Relaxed structures: LaNiP

In LaNiP, one Ni atom in 12 was replaced by Zn or Pd. All runs used one cell of 36 atoms, in which the atoms and the lattice relaxed.

LaNiP (P63/mmc), relaxed in r2SCAN:
{"group": "P6_3/mmc", "cell": {"a": 4.012, "c": 16.501}, "sites": [["La", "2a", 0, 0, 0], ["La", "2b", 0, 0, 0.25], ["Ni", "4f", "1/3", "2/3", 0.6234], ["P", "4f", "1/3", "2/3", 0.1256]]}

LaNiP (P63/mmc), relaxed in PBEsol:
{"group": "P6_3/mmc", "cell": {"a": 3.971, "c": 16.284}, "sites": [["La", "2a", 0, 0, 0], ["La", "2b", 0, 0, 0.25], ["Ni", "4f", "1/3", "2/3", 0.1227], ["P", "4f", "1/3", "2/3", 0.626]]}

LaNiP (P63/mmc), relaxed in r2SCAN+rVV10:
{"group": "P6_3/mmc", "cell": {"a": 4.0, "c": 16.425}, "sites": [["La", "2a", 0, 0, 0], ["La", "2b", 0, 0, 0.25], ["Ni", "4f", "1/3", "2/3", 0.1233], ["P", "4f", "1/3", "2/3", 0.6256]]}

Zn substituting for Ni in LaNiP (P63/mmc), 1 in 12, relaxed in r2SCAN:
{"group": "P31m", "cell": {"a": 6.949, "c": 16.653}, "sites": [["La", "3c", 0, 0.3328, 0.4988], ["La", "3c", 0, 0.3332, 0.2515], ["La", "3c", 0, 0.3362, 0.0047], ["La", "3c", 0, 0.337, 0.7451], ["Ni", "1a", 0, 0, 0.6238], ["Ni", "2b", "1/3", "2/3", 0.622], ["Ni", "2b", "1/3", "2/3", 0.8763], ["Ni", "3c", 0, 0.6666, 0.1239], ["Ni", "3c", 0, 0.6667, 0.3768], ["P", "1a", 0, 0, 0.127], ["P", "1a", 0, 0, 0.3745], ["P", "2b", "1/3", "2/3", 0.1288], ["P", "2b", "1/3", "2/3", 0.3747], ["P", "3c", 0, 0.6568, 0.874], ["P", "3c", 0, 0.6676, 0.6236], ["Zn", "1a", 0, 0, 0.8757]]}

Zn substituting for Ni in LaNiP (P63/mmc), 1 in 12, relaxed in PBEsol:
{"group": "P31m", "cell": {"a": 6.881, "c": 16.418}, "sites": [["La", "3c", 0, 0.3331, 0.499], ["La", "3c", 0, 0.3332, 0.2515], ["La", "3c", 0, 0.3372, 0.7454], ["La", "3c", 0, 0.3375, 0.0044], ["Ni", "1a", 0, 0, 0.6225], ["Ni", "2b", "1/3", "2/3", 0.6208], ["Ni", "2b", "1/3", "2/3", 0.877], ["Ni", "3c", 0, 0.6667, 0.3776], ["Ni", "3c", 0, 0.6669, 0.1231], ["P", "1a", 0, 0, 0.1269], ["P", "1a", 0, 0, 0.3742], ["P", "2b", "1/3", "2/3", 0.1293], ["P", "2b", "1/3", "2/3", 0.3743], ["P", "3c", 0, 0.6572, 0.8733], ["P", "3c", 0, 0.6676, 0.6246], ["Zn", "1a", 0, 0, 0.8769]]}

Zn substituting for Ni in LaNiP (P63/mmc), 1 in 12, relaxed in r2SCAN+rVV10:
{"group": "P31m", "cell": {"a": 6.928, "c": 16.581}, "sites": [["La", "3c", 0, 0.3329, 0.4988], ["La", "3c", 0, 0.3332, 0.2515], ["La", "3c", 0, 0.3363, 0.0046], ["La", "3c", 0, 0.337, 0.7452], ["Ni", "1a", 0, 0, 0.6236], ["Ni", "2b", "1/3", "2/3", 0.6219], ["Ni", "2b", "1/3", "2/3", 0.8763], ["Ni", "3c", 0, 0.6667, 0.3769], ["Ni", "3c", 0, 0.6667, 0.1238], ["P", "1a", 0, 0, 0.1268], ["P", "1a", 0, 0, 0.3744], ["P", "2b", "1/3", "2/3", 0.1289], ["P", "2b", "1/3", "2/3", 0.3747], ["P", "3c", 0, 0.6571, 0.8739], ["P", "3c", 0, 0.6676, 0.6237], ["Zn", "1a", 0, 0, 0.876]]}

Pd substituting for Ni in LaNiP (P63/mmc), 1 in 12, relaxed in r2SCAN:
{"group": "P31m", "cell": {"a": 6.99, "c": 16.458}, "sites": [["La", "3c", 0, 0.333, 0.748], ["La", "3c", 0, 0.3334, 0.4995], ["La", "3c", 0, 0.3335, 0.2505], ["La", "3c", 0, 0.3342, 0.0021], ["Ni", "1a", 0, 0, 0.623], ["Ni", "2b", "1/3", "2/3", 0.6233], ["Ni", "2b", "1/3", "2/3", 0.8763], ["Ni", "3c", 0, 0.6666, 0.3761], ["Ni", "3c", 0, 0.6668, 0.1247], ["P", "1a", 0, 0, 0.126], ["P", "1a", 0, 0, 0.3747], ["P", "2b", "1/3", "2/3", 0.1262], ["P", "2b", "1/3", "2/3", 0.3747], ["P", "3c", 0, 0.6495, 0.8745], ["P", "3c", 0, 0.6663, 0.6244], ["Pd", "1a", 0, 0, 0.8763]]}

Pd substituting for Ni in LaNiP (P63/mmc), 1 in 12, relaxed in PBEsol:
{"group": "P31m", "cell": {"a": 6.917, "c": 16.254}, "sites": [["La", "3c", 0, 0.333, 0.7479], ["La", "3c", 0, 0.3333, 0.4995], ["La", "3c", 0, 0.3334, 0.2506], ["La", "3c", 0, 0.3345, 0.0021], ["Ni", "1a", 0, 0, 0.6221], ["Ni", "2b", "1/3", "2/3", 0.6224], ["Ni", "2b", "1/3", "2/3", 0.8772], ["Ni", "3c", 0, 0.6666, 0.3769], ["Ni", "3c", 0, 0.6667, 0.124], ["P", "1a", 0, 0, 0.1265], ["P", "1a", 0, 0, 0.3743], ["P", "2b", "1/3", "2/3", 0.1268], ["P", "2b", "1/3", "2/3", 0.3744], ["P", "3c", 0, 0.6507, 0.8739], ["P", "3c", 0, 0.6663, 0.6247], ["Pd", "1a", 0, 0, 0.877]]}

Pd substituting for Ni in LaNiP (P63/mmc), 1 in 12, relaxed in r2SCAN+rVV10:
{"group": "P31m", "cell": {"a": 6.97, "c": 16.384}, "sites": [["La", "3c", 0, 0.3328, 0.748], ["La", "3c", 0, 0.3334, 0.4995], ["La", "3c", 0, 0.3335, 0.2504], ["La", "3c", 0, 0.3341, 0.002], ["Ni", "1a", 0, 0, 0.6229], ["Ni", "2b", "1/3", "2/3", 0.6232], ["Ni", "2b", "1/3", "2/3", 0.8764], ["Ni", "3c", 0, 0.6666, 0.3761], ["Ni", "3c", 0, 0.6668, 0.1245], ["P", "1a", 0, 0, 0.1261], ["P", "1a", 0, 0, 0.3746], ["P", "2b", "1/3", "2/3", 0.1263], ["P", "2b", "1/3", "2/3", 0.3747], ["P", "3c", 0, 0.6497, 0.8744], ["P", "3c", 0, 0.6663, 0.6245], ["Pd", "1a", 0, 0, 0.8764]]}
